Relaxed structures: VCr2SeSTe4

One point defect at a time was put into a sheet of VCr2SeSTe4: Cr-on-Te antisite (site 2 of 4); V-on-Cr antisite (6-fold site); Te-on-Cr antisite (6-fold site). The perfect cell has 27 atoms. Its lattice was held, and the atoms relaxed.

A sheet of VCr2SeSTe4, spin-polarized, relaxed in PBEsol (doubtful):
27
Lattice="1.9261 -9.9555 0 7.8998 6.6924 0 0 0 16.5962" pbc="T T F"
Te 8.906 -3.441 6.414
Te 8.264 -0.123 6.414
Te 7.622 3.196 6.414
Se 3.527 -7.924 6.735
Se 2.885 -4.606 6.735
Se 2.243 -1.287 6.735
Te 6.133 -5.699 6.891
Te 5.491 -2.38 6.891
Te 4.849 0.938 6.891
Cr 3.811 -6.148 8.283
Cr 3.169 -2.83 8.283
V 9.456 -1.613 8.307
Cr 2.527 0.489 8.283
V 8.814 1.705 8.307
V 8.172 5.024 8.307
Cr 7.352 -3.742 8.389
Cr 6.71 -0.423 8.389
Cr 6.068 2.895 8.389
Te 5.015 -4.194 9.744
S 7.586 -1.975 9.724
Te 4.373 -0.875 9.744
S 6.944 1.343 9.724
Te 3.731 2.443 9.744
S 6.302 4.662 9.724
Te 2.159 -6.468 10.195
Te 1.517 -3.149 10.195
Te 0.875 0.169 10.195

A neutral Cr-on-Te antisite (site 2 of 4) in a sheet of VCr2SeSTe4, 27-atom cell, spin-polarized, not the ground state, relaxed in PBEsol (doubtful):
27
Lattice="1.9261 -9.9555 0 7.8998 6.6924 0 0 0 16.5962" pbc="T T F"
Te 8.869 -3.449 6.277
Te 8.225 -0.081 6.419
Te 7.602 3.141 6.419
Se 3.592 -7.932 6.734
Se 2.301 -1.258 6.734
Se 2.928 -4.598 6.828
Te 6.171 -5.665 6.893
Te 5.539 -2.399 6.893
Te 4.947 0.956 6.951
V 9.472 -1.654 8.167
V 8.172 5.066 8.167
Cr 3.889 -6.189 8.301
Cr 3.227 -2.764 8.301
Cr 2.646 0.511 8.345
V 8.818 1.705 8.347
Cr 7.407 -3.732 8.351
Cr 6.69 -0.541 8.418
Cr 6.006 2.996 8.418
S 6.967 1.347 9.697
Te 5.101 -4.178 9.755
Cr 9.605 -3.307 9.841
S 7.721 -2.037 9.81
S 6.404 4.768 9.81
Te 4.417 -0.87 9.869
Te 3.774 2.453 9.869
Te 2.241 -6.651 10.172
Te 1.525 -2.95 10.172

A neutral V-on-Cr antisite (6-fold site) in a sheet of VCr2SeSTe4, 27-atom cell, spin-polarized, not the ground state, relaxed in PBEsol (doubtful):
27
Lattice="1.9261 -9.9555 0 7.8998 6.6924 0 0 0 16.5962" pbc="T T F"
Te 8.882 -3.446 6.416
Te 8.286 -0.094 6.419
Te 7.653 3.178 6.419
Se 3.501 -7.93 6.671
Se 2.217 -1.292 6.671
Se 2.944 -4.595 6.841
Te 4.853 0.939 6.836
Te 6.162 -5.745 6.904
Te 5.5 -2.327 6.904
V 2.482 0.48 8.247
Cr 3.854 -6.255 8.312
Cr 3.169 -2.714 8.312
V 9.433 -1.584 8.296
V 8.834 1.709 8.338
V 8.161 4.988 8.296
Cr 7.324 -3.747 8.371
Cr 6.684 -0.31 8.386
Cr 6.086 2.781 8.386
Te 4.977 -4.201 9.714
S 7.558 -1.946 9.672
S 6.287 4.624 9.672
Te 4.388 -0.838 9.769
S 6.996 1.354 9.821
Te 3.759 2.414 9.769
Te 2.164 -6.48 10.213
Te 1.517 -3.136 10.213
Te 0.827 0.16 10.18

A neutral Te-on-Cr antisite (6-fold site) in a sheet of VCr2SeSTe4, 27-atom cell, spin-polarized, not the ground state, relaxed in PBEsol (doubtful):
27
Lattice="1.9261 -9.9555 0 7.8998 6.6924 0 0 0 16.5962" pbc="T T F"
Te 8.232 -0.095 6.299
Te 7.602 3.159 6.299
Se 2.812 -4.62 6.64
Te 8.978 -3.427 6.562
Te 5.237 1.013 6.595
Se 3.354 -7.751 6.819
Se 2.147 -1.512 6.819
Te 6.056 -5.649 6.883
Te 5.438 -2.455 6.883
V 8.776 1.698 8.248
Cr 3.744 -5.953 8.323
Cr 3.179 -3.035 8.323
V 9.257 -1.364 8.331
Cr 6.706 -0.508 8.34
Te 2.98 0.577 8.282
Cr 6.033 2.972 8.34
V 8.08 4.719 8.331
Cr 7.311 -3.75 8.427
S 6.865 1.328 9.611
S 7.588 -1.971 9.796
S 6.305 4.659 9.796
Te 5.083 -4.181 9.896
Te 4.542 -1.159 9.886
Te 3.782 2.769 9.886
Te 0.761 0.147 9.963
Te 2.134 -6.411 10.236
Te 1.515 -3.211 10.236
